Relaxed structures: ScNbO4

The amount of Si in ScNbO4 was varied, by putting it in place of one O atom (next to 2 Nb and 1 Sc) in cells of 24 and 12 atoms. In each cell the atoms and the lattice relaxed.

Si substituting for O (next to 2 Nb and 1 Sc) in ScNbO4 (P2/c), 6.25% Si, relaxed in HSE06:
24
Lattice="-4.5649 -0.2248 -5.1844 4.8723 0.1917 -5.3309 4.4701 -5.754 -0.0968" pbc="T T T"
O 1.708 -2.216 -9.976
Nb 2.287 -3.994 -9.414
Sc 0.29 -1.002 -9.257
O 3.592 -5.141 -8.564
O 3.981 -2.247 -8.088
O 1.51 -3.581 -7.693
O 1.284 -0.788 -7.418
Sc 4.378 -5.183 -6.635
Nb 2.552 -1.876 -6.545
O 3.736 -0.679 -5.819
O 3.317 -3.592 -5.742
O -1.038 -0.861 -5.468
O 1.427 -2.177 -5.027
O 5.666 -5.015 -4.879
O 1.024 -5.141 -4.844
Nb 2.262 -3.961 -4.088
Sc 0.183 -0.963 -3.838
O 3.458 -5.038 -3.118
O 3.486 -2.188 -3.037
Si 0.562 -3.262 -2.262
O 1.294 -0.495 -2.106
Sc 4.702 -4.599 -1.518
Nb 2.502 -1.864 -1.458
O 3.166 -3.583 -0.551

Si substituting for O (next to 2 Nb and 1 Sc) in ScNbO4 (P2/c), 6.25% Si, relaxed in PBEsol:
24
Lattice="-4.5261 -0.15 -5.1764 4.8402 0.1629 -5.3323 4.5007 -5.7657 -0.0735" pbc="T T T"
O 1.697 -2.172 -10
Nb 2.345 -3.91 -9.36
Sc 0.335 -0.891 -9.281
O 3.636 -5.104 -8.514
O 3.923 -2.303 -8.157
O 1.515 -3.514 -7.649
O 1.284 -0.754 -7.419
Sc 4.407 -5.209 -6.583
Nb 2.534 -1.873 -6.538
O 3.772 -0.652 -5.869
O 3.346 -3.59 -5.749
O -1.025 -0.842 -5.421
O 1.436 -2.135 -5.013
O 5.693 -5.022 -4.864
O 1.087 -5.104 -4.798
Nb 2.369 -3.882 -4.027
Sc 0.208 -0.936 -3.807
O 3.509 -5.052 -3.082
O 3.467 -2.242 -3.057
Si 0.542 -3.266 -2.303
O 1.327 -0.477 -2.086
Sc 4.711 -4.635 -1.44
Nb 2.48 -1.884 -1.446
O 3.182 -3.587 -0.524

Si substituting for O (next to 2 Nb and 1 Sc) in ScNbO4 (P2/c), 6.25% Si, relaxed in r2SCAN:
24
Lattice="-4.5573 -0.1794 -5.2063 4.8593 0.1715 -5.3499 4.5019 -5.784 -0.0801" pbc="T T T"
O 1.696 -2.204 -10.025
Nb 2.318 -3.963 -9.412
Sc 0.305 -0.951 -9.305
O 3.613 -5.152 -8.567
O 3.96 -2.289 -8.161
O 1.511 -3.56 -7.693
O 1.284 -0.77 -7.45
Sc 4.406 -5.202 -6.635
Nb 2.539 -1.877 -6.563
O 3.764 -0.661 -5.871
O 3.334 -3.602 -5.764
O -1.037 -0.842 -5.477
O 1.431 -2.154 -5.04
O 5.693 -5.035 -4.89
O 1.065 -5.153 -4.837
Nb 2.323 -3.941 -4.066
Sc 0.186 -0.937 -3.847
O 3.493 -5.072 -3.103
O 3.486 -2.231 -3.059
Si 0.554 -3.268 -2.312
O 1.314 -0.495 -2.111
Sc 4.714 -4.661 -1.465
Nb 2.501 -1.887 -1.457
O 3.193 -3.596 -0.528

Si substituting for O (next to 2 Nb and 1 Sc) in ScNbO4 (P2/c), 6.25% Si, relaxed in HISS:
24
Lattice="-4.5345 -0.184 -5.1745 4.8449 0.1846 -5.3265 4.472 -5.7494 -0.0794" pbc="T T T"
O 1.714 -2.185 -9.961
Nb 2.316 -3.94 -9.377
Sc 0.296 -0.959 -9.249
O 3.597 -5.112 -8.538
O 3.965 -2.254 -8.101
O 1.53 -3.534 -7.656
O 1.276 -0.77 -7.403
Sc 4.387 -5.154 -6.603
Nb 2.531 -1.868 -6.538
O 3.738 -0.671 -5.84
O 3.325 -3.557 -5.715
O -1.038 -0.822 -5.449
O 1.427 -2.152 -5.02
O 5.666 -4.991 -4.856
O 1.048 -5.106 -4.804
Nb 2.299 -3.926 -4.059
Sc 0.181 -0.933 -3.837
O 3.47 -5.03 -3.097
O 3.461 -2.208 -3.034
Si 0.563 -3.247 -2.261
O 1.303 -0.493 -2.111
Sc 4.69 -4.625 -1.476
Nb 2.484 -1.868 -1.447
O 3.162 -3.58 -0.536

Si substituting for O (next to 2 Nb and 1 Sc) in ScNbO4 (P2/c), 12.5% Si, relaxed in HSE06:
12
Lattice="-4.717 -0.5122 0.1518 0.2341 -0.2276 -5.2536 -0.5975 -6.3697 -0.2635" pbc="T T T"
O -4.105 -6.407 -4.904
O -3.142 -2.895 -4.876
Nb -2.964 -4.974 -4.569
Sc -4.443 -1.688 -3.754
O -1.727 -5.829 -3.466
O -0.785 -2.561 -2.614
Si -4.042 -4.063 -2.27
O -3.452 -1.122 -2.009
Sc -0.74 -5.721 -1.602
Nb -2.236 -2.34 -1.183
O -1.698 -4.16 -0.589
O -1.15 -0.894 -0.356

Si substituting for O (next to 2 Nb and 1 Sc) in ScNbO4 (P2/c), 12.5% Si, relaxed in PBEsol:
12
Lattice="-4.7097 -0.528 0.1612 0.2461 -0.2436 -5.2267 -0.6194 -6.3568 -0.2818" pbc="T T T"
O -4.112 -6.447 -4.896
O -3.169 -2.924 -4.86
Nb -2.98 -4.986 -4.596
Sc -4.438 -1.705 -3.716
O -1.731 -5.86 -3.475
O -0.77 -2.579 -2.579
Si -4.014 -4.098 -2.261
O -3.452 -1.12 -1.992
Sc -0.778 -5.715 -1.627
Nb -2.216 -2.329 -1.167
O -1.661 -4.141 -0.568
O -1.176 -0.866 -0.347

Si substituting for O (next to 2 Nb and 1 Sc) in ScNbO4 (P2/c), 12.5% Si, relaxed in r2SCAN:
12
Lattice="-4.7258 -0.5204 0.153 0.2353 -0.2273 -5.2591 -0.6081 -6.3844 -0.2631" pbc="T T T"
O -4.115 -6.444 -4.917
O -3.177 -2.906 -4.882
Nb -2.981 -4.988 -4.584
Sc -4.469 -1.68 -3.756
O -1.731 -5.868 -3.472
O -0.774 -2.579 -2.609
Si -4.048 -4.089 -2.278
O -3.464 -1.128 -2.014
Sc -0.756 -5.731 -1.612
Nb -2.239 -2.344 -1.174
O -1.67 -4.157 -0.559
O -1.169 -0.878 -0.358

Si substituting for O (next to 2 Nb and 1 Sc) in ScNbO4 (P2/c), 12.5% Si, relaxed in HISS:
12
Lattice="-4.6919 -0.5065 0.1362 0.2135 -0.2063 -5.2528 -0.5894 -6.3456 -0.2407" pbc="T T T"
O -4.092 -6.358 -4.898
O -3.163 -2.869 -4.883
Nb -2.949 -4.94 -4.548
Sc -4.456 -1.645 -3.774
O -1.719 -5.793 -3.44
O -0.777 -2.543 -2.612
Si -4.02 -4.04 -2.274
O -3.441 -1.127 -2.026
Sc -0.725 -5.691 -1.579
Nb -2.232 -2.333 -1.186
O -1.678 -4.132 -0.566
O -1.155 -0.88 -0.357
